Relaxed structures: Ga4Se3S

One point defect at a time was put into Ga4Se3S: S vacancy; H interstitial. The perfect cell has 32 atoms. Its lattice was held, and the atoms relaxed.

A neutral H interstitial in Ga4Se3S (P3m1), 32-atom cell, relaxed in PBE+D3(BJ) (GPAW):
{"group": "P3m1", "cell": {"a": 7.474, "c": 15.835}, "sites": [["Ga", "1a", 0, 0, 0.1366], ["Ga", "1a", 0, 0, 0.3559], ["Ga", "1b", "1/3", "2/3", 0.6779], ["Ga", "1b", "1/3", "2/3", 0.8323], ["Ga", "3d", 0.004, 0.502, 0.1692], ["Ga", "3d", 0.004, 0.502, 0.3246], ["Ga", "3d", 0.3332, 0.1666, 0.6774], ["Ga", "3d", 0.3338, 0.1669, 0.8323], ["H", "1a", 0, 0, 0.2468], ["S", "1b", "1/3", "2/3", 0.1016], ["S", "3d", 0.3463, 0.1731, 0.0997], ["Se", "1a", 0, 0, 0.6006], ["Se", "1a", 0, 0, 0.9088], ["Se", "1b", "1/3", "2/3", 0.404], ["Se", "3d", 0.0006, 0.5003, 0.9083], ["Se", "3d", 0.0009, 0.5005, 0.6014], ["Se", "3d", 0.3506, 0.1753, 0.4063]]}
